Relaxed structures: Mg2Cd2STe3

Films of Mg2Cd2STe3 with (010) faces were cut to different thicknesses. Each has the bulk's composition, and bare surfaces. Indices refer to the conventional cell of the ordered crystal (Cm). The in-plane lattice was held at the bulk's, and all atoms relaxed.

Mg2Cd2STe3 (Cm), relaxed in HSE06:
{"group": "Cm", "cell": {"a": 14.861, "b": 4.467, "c": 7.739, "beta": 100.36}, "sites": [["Cd", "2a", 0.0172, 0, 0.0103], ["Cd", "2a", 0.2464, 0, 0.7705], ["Mg", "2a", 0.24, 0.5, 0.2193], ["Mg", "2a", 0.4959, 0, 0.4975], ["S", "2a", 0.193, 0, 0.0725], ["Te", "2a", 0.1857, 0.5, 0.555], ["Te", "2a", 0.4308, 0.5, 0.3064], ["Te", "2a", 0.441, 0, 0.8185]]}

Mg2Cd2STe3 (Cm), relaxed in PBEsol:
{"group": "Cm", "cell": {"a": 14.727, "b": 4.444, "c": 7.677, "beta": 100.38}, "sites": [["Cd", "2a", 0.0171, 0, 0.0098], ["Cd", "2a", 0.2464, 0, 0.7712], ["Mg", "2a", 0.2391, 0.5, 0.2173], ["Mg", "2a", 0.4962, 0, 0.498], ["S", "2a", 0.1925, 0, 0.0712], ["Te", "2a", 0.1872, 0.5, 0.5569], ["Te", "2a", 0.4308, 0.5, 0.3053], ["Te", "2a", 0.4407, 0, 0.8203]]}

Mg2Cd2STe3 (Cm), relaxed in r2SCAN+D4:
{"group": "Cm", "cell": {"a": 14.8, "b": 4.45, "c": 7.701, "beta": 100.43}, "sites": [["Cd", "2a", 0.0175, 0, 0.0108], ["Cd", "2a", 0.2464, 0, 0.771], ["Mg", "2a", 0.2396, 0.5, 0.2186], ["Mg", "2a", 0.4959, 0, 0.497], ["S", "2a", 0.1933, 0, 0.0733], ["Te", "2a", 0.1858, 0.5, 0.5547], ["Te", "2a", 0.4304, 0.5, 0.3062], ["Te", "2a", 0.4411, 0, 0.8183]]}

The (010) surface of Mg2Cd2STe3 (Cm), 4.4 Å film, relaxed in HSE06:
16
Lattice="7.7393 0.0008 0 -2.6728 14.6191 0 0 0 15.2222" pbc="T T F"
Te 1.446 12.053 6.014
Te 1.477 1.181 6.115
Te 4.006 8.249 6.23
S 6.603 4.679 6.845
Mg 3.657 10.832 7.096
Mg 1.002 14.512 7.129
Cd 1.011 3.569 7.459
Cd 6.201 7.06 7.451
Cd -0.326 10.879 7.763
Cd 4.864 14.369 7.771
Mg 4.994 3.522 8.126
Mg 2.338 7.203 8.093
S 5.266 11.989 8.378
Te 5.342 0.939 8.992
Te 0.141 8.491 9.107
Te 2.783 4.743 9.208

The (010) surface of Mg2Cd2STe3 (Cm), 4.4 Å film, relaxed in PBEsol:
16
Lattice="7.6766 -0.0002 0 -2.6532 14.4864 0 0 0 15.2222" pbc="T T F"
Te 1.425 11.934 5.999
Te 1.458 1.181 6.114
Te 3.994 8.17 6.205
S 6.561 4.647 6.802
Mg 3.623 10.731 7.13
Mg 0.979 14.367 7.171
Cd 0.995 3.538 7.477
Cd 6.152 6.997 7.46
Cd -0.331 10.782 7.746
Cd 4.825 14.24 7.762
Mg 4.95 3.487 8.092
Mg 2.306 7.124 8.051
S 5.234 11.891 8.421
Te 5.32 0.927 9.017
Te 0.132 8.424 9.108
Te 2.752 4.691 9.223

The (010) surface of Mg2Cd2STe3 (Cm), 4.4 Å film, relaxed in r2SCAN:
16
Lattice="7.7351 -0.003 0 -2.6786 14.6161 0 0 0 15.2222" pbc="T T F"
Te 1.442 12.049 6.007
Te 1.478 1.186 6.105
Te 4.004 8.244 6.229
S 6.602 4.679 6.845
Mg 3.649 10.827 7.1
Mg 0.986 14.501 7.137
Cd 1.007 3.561 7.471
Cd 6.19 7.057 7.465
Cd -0.332 10.869 7.751
Cd 4.851 14.365 7.757
Mg 4.989 3.519 8.122
Mg 2.325 7.193 8.085
S 5.262 11.987 8.377
Te 5.343 0.936 8.993
Te 0.138 8.494 9.117
Te 2.781 4.741 9.215

The (010) surface of Mg2Cd2STe3 (Cm), 4.4 Å film, relaxed in r2SCAN+D4:
16
Lattice="7.7008 -0.0048 0 -2.6702 14.5575 0 0 0 15.2222" pbc="T T F"
Te 1.432 11.999 5.99
Te 1.471 1.184 6.093
Te 3.98 8.204 6.219
S 6.569 4.657 6.836
Mg 3.63 10.781 7.097
Mg 0.98 14.442 7.133
Cd 1.007 3.548 7.473
Cd 6.163 7.031 7.467
Cd -0.329 10.827 7.749
Cd 4.828 14.309 7.755
Mg 4.965 3.502 8.126
Mg 2.315 7.163 8.09
S 5.234 11.936 8.386
Te 5.315 0.926 9.003
Te 0.136 8.463 9.13
Te 2.767 4.721 9.232

The (010) surface of Mg2Cd2STe3 (Cm), 6.7 Å film, relaxed in HSE06:
24
Lattice="7.7393 0.0008 0 -2.6728 14.6191 0 0 0 17.4443" pbc="T T F"
Te 1.167 0.845 6.211
Te 3.881 8.314 6.264
Te 1.325 11.897 6.273
S 6.417 4.562 6.623
Mg 0.982 14.529 6.818
Cd 0.899 3.505 6.927
Cd 6.219 7.014 6.906
Mg 3.812 10.954 6.991
Te 5.259 1.048 8.722
Mg 5.401 3.863 8.722
Te 2.699 4.701 8.722
Mg 2.795 7.516 8.722
Te 0.138 8.342 8.722
Cd 0.052 11.204 8.722
S 5.218 11.93 8.722
Cd -2.497 14.559 8.722
Cd 0.899 3.505 10.517
Cd 6.219 7.014 10.539
Mg 3.812 10.954 10.453
Mg 0.982 14.529 10.627
S 6.417 4.562 10.821
Te 1.167 0.845 11.233
Te 3.881 8.314 11.18
Te 1.325 11.897 11.171

The (010) surface of Mg2Cd2STe3 (Cm), 6.7 Å film, relaxed in PBEsol:
24
Lattice="7.6766 -0.0002 0 -2.6532 14.4864 0 0 0 17.4443" pbc="T T F"
Te 1.125 0.836 6.214
Te 3.858 8.227 6.252
Te 1.293 11.762 6.267
S 6.353 4.519 6.606
Mg 0.956 14.39 6.843
Cd 0.868 3.463 6.98
Cd 6.166 6.945 6.962
Mg 3.79 10.859 7.005
Te 5.243 1.031 8.722
Mg 5.368 3.832 8.722
Te 2.676 4.661 8.722
Mg 2.801 7.468 8.722
Te 0.149 8.292 8.722
Cd 0.07 11.131 8.722
S 5.21 11.842 8.722
Cd -2.447 14.438 8.722
Mg 3.79 10.859 10.44
Cd 0.868 3.463 10.464
Cd 6.166 6.945 10.482
Mg 0.956 14.39 10.601
S 6.353 4.519 10.838
Te 1.125 0.836 11.231
Te 3.858 8.227 11.193
Te 1.293 11.762 11.177

The (010) surface of Mg2Cd2STe3 (Cm), 6.7 Å film, relaxed in r2SCAN:
24
Lattice="7.7351 -0.003 0 -2.6786 14.6161 0 0 0 17.4443" pbc="T T F"
Te 1.155 0.84 6.204
Te 3.886 8.309 6.261
Te 1.32 11.894 6.264
S 6.404 4.554 6.625
Mg 0.968 14.523 6.814
Cd 6.213 7.005 6.932
Cd 0.883 3.491 6.953
Mg 3.812 10.953 6.984
Te 5.252 1.041 8.722
Mg 5.389 3.852 8.722
Te 2.696 4.704 8.722
Mg 2.799 7.519 8.722
Te 0.147 8.355 8.722
Cd 0.056 11.22 8.722
S 5.213 11.927 8.722
Cd -2.497 14.56 8.722
Cd 0.883 3.491 10.491
Cd 6.213 7.005 10.513
Mg 3.812 10.953 10.46
Mg 0.968 14.523 10.63
S 6.404 4.554 10.819
Te 1.155 0.84 11.24
Te 3.886 8.309 11.184
Te 1.32 11.894 11.181

The (010) surface of Mg2Cd2STe3 (Cm), 6.7 Å film, relaxed in r2SCAN+D4:
24
Lattice="7.7008 -0.0048 0 -2.6702 14.5575 0 0 0 17.4443" pbc="T T F"
Te 1.14 0.83 6.199
Te 3.863 8.272 6.256
Te 1.307 11.841 6.258
S 6.369 4.529 6.621
Mg 0.96 14.467 6.809
Cd 6.189 6.977 6.931
Cd 0.882 3.477 6.952
Mg 3.797 10.91 6.981
Te 5.224 1.034 8.722
Mg 5.367 3.835 8.722
Te 2.685 4.686 8.722
Mg 2.793 7.493 8.722
Te 0.147 8.325 8.722
Cd 0.059 11.182 8.722
S 5.189 11.877 8.722
Cd -2.487 14.504 8.722
Cd 0.882 3.477 10.492
Cd 6.189 6.977 10.514
Mg 3.797 10.91 10.464
Mg 0.96 14.467 10.636
S 6.369 4.529 10.823
Te 1.14 0.83 11.245
Te 3.863 8.272 11.188
Te 1.307 11.841 11.186

The (010) surface of Mg2Cd2STe3 (Cm), 8.9 Å film, relaxed in HSE06:
32
Lattice="7.7393 0.0008 0 -2.6728 14.6191 0 0 0 19.6665" pbc="T T F"
Te 1.207 0.853 6.113
Te 3.879 8.325 6.132
Te 1.308 11.928 6.242
S 6.436 4.545 6.699
Cd 0.901 3.442 7.031
Cd 6.126 6.986 6.998
Mg 0.937 14.519 6.998
Mg 3.685 10.872 7.152
Mg 2.67 7.423 8.444
Cd -0.096 11.126 8.531
Cd -2.57 14.507 8.511
Mg 5.421 3.849 8.757
Te 2.697 4.661 8.778
Te 0.051 8.282 8.807
S 5.155 11.913 8.773
Te 5.259 1.038 8.863
Te 3.922 8.348 10.803
Te 1.387 0.973 10.859
S 6.491 4.603 10.894
Mg 4.085 11.159 10.909
Te 1.361 11.97 10.888
Cd 1.24 3.816 11.135
Mg 4.006 0.113 11.222
Cd -1.234 7.198 11.155
Mg 5.022 3.563 12.514
Cd -0.435 10.752 12.636
Mg 2.273 7.209 12.668
Cd 4.789 14.296 12.669
S 5.099 11.854 12.968
Te 2.644 4.618 13.424
Te 5.215 1.016 13.534
Te -0.129 8.162 13.554

The (010) surface of Mg2Cd2STe3 (Cm), 8.9 Å film, relaxed in PBEsol:
32
Lattice="7.6766 -0.0002 0 -2.6532 14.4864 0 0 0 19.6665" pbc="T T F"
Te 1.174 0.844 6.125
Te 3.873 8.248 6.103
Te 1.272 11.802 6.249
S 6.382 4.507 6.675
Cd 0.876 3.398 7.087
Cd 6.073 6.923 7.054
Mg 0.894 14.37 7.085
Mg 3.639 10.76 7.202
Mg 2.662 7.354 8.405
Cd -0.1 11.031 8.535
Cd -2.541 14.385 8.518
Mg 5.395 3.827 8.752
Te 2.673 4.609 8.8
Te 0.059 8.219 8.829
S 5.132 11.824 8.789
Te 5.235 1.03 8.91
Te 1.385 0.976 10.837
Te 3.909 8.274 10.757
S 6.459 4.581 10.878
Mg 4.069 11.071 10.915
Te 1.347 11.852 10.867
Cd 1.227 3.788 11.131
Cd -1.214 7.141 11.148
Mg 3.989 0.111 11.262
Mg 4.966 3.517 12.465
Mg 2.22 7.127 12.582
Cd -0.451 10.642 12.58
Cd 4.746 14.166 12.612
S 5.056 11.75 12.992
Te 2.599 4.559 13.418
Te -0.153 8.088 13.541
Te 5.2 1.005 13.564

The (010) surface of Mg2Cd2STe3 (Cm), 8.9 Å film, relaxed in r2SCAN:
32
Lattice="7.7351 -0.003 0 -2.6786 14.6161 0 0 0 19.6665" pbc="T T F"
Te 1.197 0.845 6.104
Te 3.881 8.323 6.126
Te 1.299 11.921 6.237
S 6.427 4.538 6.7
Cd 6.113 6.977 7.019
Mg 0.922 14.511 6.997
Cd 0.886 3.423 7.053
Mg 3.684 10.873 7.143
Mg 2.67 7.425 8.441
Cd -0.097 11.135 8.538
Cd -2.569 14.507 8.515
Mg 5.416 3.843 8.76
Te 2.696 4.662 8.771
Te 0.052 8.289 8.81
S 5.147 11.908 8.775
Te 5.257 1.033 8.86
Te 3.918 8.341 10.807
Te 1.392 0.981 10.856
S 6.486 4.6 10.892
Mg 4.077 11.151 10.907
Te 1.356 11.97 10.895
Cd 1.242 3.827 11.129
Mg 4.009 0.117 11.226
Cd -1.23 7.199 11.152
Mg 5.024 3.565 12.524
Cd -0.454 10.731 12.614
Cd 4.773 14.285 12.647
Mg 2.262 7.202 12.669
S 5.087 11.846 12.967
Te 2.638 4.613 13.43
Te 5.221 1.015 13.54
Te -0.142 8.153 13.562

The (010) surface of Mg2Cd2STe3 (Cm), 8.9 Å film, relaxed in r2SCAN+D4:
32
Lattice="7.7008 -0.0048 0 -2.6702 14.5575 0 0 0 19.6665" pbc="T T F"
Te 1.185 0.837 6.098
Te 3.861 8.287 6.122
Te 1.287 11.871 6.232
S 6.393 4.514 6.699
Cd 6.087 6.949 7.028
Mg 0.915 14.454 6.998
Cd 0.885 3.407 7.059
Mg 3.666 10.829 7.143
Mg 2.659 7.396 8.436
Cd -0.098 11.094 8.536
Cd -2.56 14.449 8.512
Mg 5.393 3.825 8.761
Te 2.685 4.643 8.779
Te 0.052 8.257 8.82
S 5.121 11.858 8.778
Te 5.231 1.027 8.866
Te 1.387 0.979 10.846
Te 3.896 8.305 10.8
S 6.456 4.58 10.888
Mg 4.058 11.104 10.905
Te 1.35 11.922 10.888
Cd 1.237 3.815 11.13
Mg 3.994 0.117 11.23
Cd -1.225 7.17 11.155
Mg 5.001 3.55 12.524
Cd -0.451 10.686 12.607
Cd 4.752 14.228 12.639
Mg 2.25 7.176 12.669
S 5.058 11.792 12.967
Te 2.622 4.592 13.435
Te 5.196 1.008 13.545
Te -0.15 8.116 13.568

The (010) surface of Mg2Cd2STe3 (Cm), 11.1 Å film, relaxed in HSE06:
40
Lattice="7.7393 0.0008 0 -2.6728 14.6191 0 0 0 21.8886" pbc="T T F"
Te 1.138 0.809 6.116
Te 3.832 8.32 6.199
Te 1.305 11.881 6.255
S 6.371 4.506 6.733
Cd 6.094 6.952 6.934
Mg 0.911 14.495 6.864
Cd 0.845 3.415 6.981
Mg 3.691 10.874 7.195
Mg 2.685 7.438 8.562
Cd -0.072 11.122 8.587
Cd -2.588 14.493 8.565
Te 5.232 1.037 8.696
Te 2.669 4.654 8.692
Te 0.053 8.279 8.677
Mg 5.377 3.835 8.826
S 5.173 11.903 8.819
Mg 3.943 0.076 10.944
Te 1.289 0.917 10.944
Cd 1.179 3.792 10.944
S 6.447 4.597 10.944
Cd -1.233 7.196 10.944
Te 3.906 8.35 10.944
Mg 4.137 11.174 10.944
Te 1.364 11.924 10.944
Mg 5.377 3.835 13.063
S 5.173 11.903 13.07
Te 5.232 1.037 13.193
Te 2.669 4.654 13.197
Te 0.053 8.279 13.211
Mg 2.685 7.438 13.327
Cd -0.072 11.122 13.301
Cd -2.588 14.493 13.324
Mg 3.691 10.874 14.694
Cd 0.845 3.415 14.908
Cd 6.094 6.952 14.955
Mg 0.911 14.495 15.024
S 6.371 4.506 15.155
Te 1.305 11.881 15.634
Te 3.832 8.32 15.69
Te 1.138 0.809 15.772

The (010) surface of Mg2Cd2STe3 (Cm), 11.1 Å film, relaxed in PBEsol:
40
Lattice="7.6766 -0.0002 0 -2.6532 14.4864 0 0 0 21.8886" pbc="T T F"
Te 1.097 0.8 6.13
Te 3.804 8.235 6.196
Te 1.271 11.744 6.262
S 6.301 4.46 6.72
Mg 0.875 14.348 6.916
Cd 0.809 3.371 7.041
Cd 6.032 6.882 6.998
Mg 3.653 10.767 7.241
Mg 2.676 7.374 8.565
Cd -0.06 11.031 8.602
Cd -2.546 14.372 8.58
Te 5.212 1.025 8.706
Te 2.64 4.6 8.709
Te 0.052 8.216 8.699
Mg 5.344 3.81 8.837
S 5.162 11.815 8.828
Mg 3.919 0.078 10.944
Te 1.274 0.92 10.944
Cd 1.166 3.763 10.944
S 6.409 4.573 10.944
Cd -1.217 7.14 10.944
Te 3.883 8.279 10.944
Mg 4.132 11.09 10.944
Te 1.358 11.8 10.944
Mg 5.344 3.81 13.052
S 5.162 11.815 13.06
Te 5.212 1.025 13.183
Te 2.64 4.6 13.18
Te 0.052 8.216 13.19
Mg 2.676 7.374 13.324
Cd -0.06 11.031 13.287
Cd -2.546 14.372 13.309
Mg 3.653 10.767 14.648
Cd 0.809 3.371 14.847
Cd 6.032 6.882 14.891
Mg 0.875 14.348 14.972
S 6.301 4.46 15.168
Te 1.271 11.744 15.627
Te 3.804 8.235 15.693
Te 1.097 0.8 15.758

The (010) surface of Mg2Cd2STe3 (Cm), 11.1 Å film, relaxed in r2SCAN:
40
Lattice="7.7351 -0.003 0 -2.6786 14.6161 0 0 0 21.8886" pbc="T T F"
Te 1.128 0.802 6.109
Te 3.834 8.316 6.194
Te 1.297 11.876 6.246
S 6.361 4.499 6.736
Mg 0.897 14.487 6.864
Cd 0.829 3.396 7.007
Cd 6.083 6.943 6.957
Mg 3.688 10.872 7.186
Mg 2.686 7.437 8.56
Cd -0.073 11.128 8.587
Cd -2.59 14.493 8.565
Te 5.228 1.033 8.692
Te 2.665 4.653 8.692
Te 0.056 8.284 8.68
Mg 5.369 3.83 8.829
S 5.166 11.899 8.818
Mg 3.943 0.078 10.944
Te 1.287 0.92 10.944
Cd 1.172 3.796 10.944
S 6.437 4.592 10.944
Cd -1.23 7.195 10.944
Te 3.906 8.345 10.944
Mg 4.136 11.169 10.944
Te 1.362 11.924 10.944
Mg 5.369 3.83 13.06
S 5.166 11.899 13.071
Te 5.228 1.033 13.197
Te 2.665 4.653 13.197
Te 0.056 8.284 13.208
Mg 2.686 7.437 13.328
Cd -0.073 11.128 13.302
Cd -2.59 14.493 13.324
Mg 3.688 10.872 14.703
Cd 0.829 3.396 14.881
Cd 6.083 6.943 14.932
Mg 0.897 14.487 15.025
S 6.361 4.499 15.153
Te 1.297 11.876 15.643
Te 3.834 8.316 15.695
Te 1.128 0.802 15.78

The (010) surface of Mg2Cd2STe3 (Cm), 11.1 Å film, relaxed in r2SCAN+D4:
40
Lattice="7.7008 -0.0048 0 -2.6702 14.5575 0 0 0 21.8886" pbc="T T F"
Te 1.112 0.792 6.109
Te 3.814 8.28 6.193
Te 1.284 11.824 6.246
S 6.327 4.474 6.738
Mg 0.889 14.431 6.863
Cd 0.828 3.38 7.016
Cd 6.059 6.915 6.964
Mg 3.672 10.83 7.187
Mg 2.679 7.41 8.562
Cd -0.072 11.088 8.593
Cd -2.582 14.435 8.571
Te 5.201 1.028 8.698
Te 2.654 4.636 8.7
Te 0.057 8.253 8.69
Mg 5.345 3.813 8.833
S 5.141 11.849 8.824
Mg 3.923 0.076 10.944
Te 1.279 0.917 10.944
Cd 1.165 3.782 10.944
S 6.405 4.57 10.944
Cd -1.225 7.164 10.944
Te 3.886 8.31 10.944
Mg 4.117 11.122 10.944
Te 1.357 11.874 10.944
Mg 5.345 3.813 13.055
S 5.141 11.849 13.064
Te 5.201 1.028 13.191
Te 2.654 4.636 13.189
Te 0.057 8.253 13.199
Mg 2.679 7.41 13.326
Cd -0.072 11.088 13.296
Cd -2.582 14.435 13.318
Mg 3.672 10.83 14.701
Cd 0.828 3.38 14.873
Cd 6.059 6.915 14.925
Mg 0.889 14.431 15.025
S 6.327 4.474 15.151
Te 1.284 11.824 15.642
Te 3.814 8.28 15.696
Te 1.112 0.792 15.779
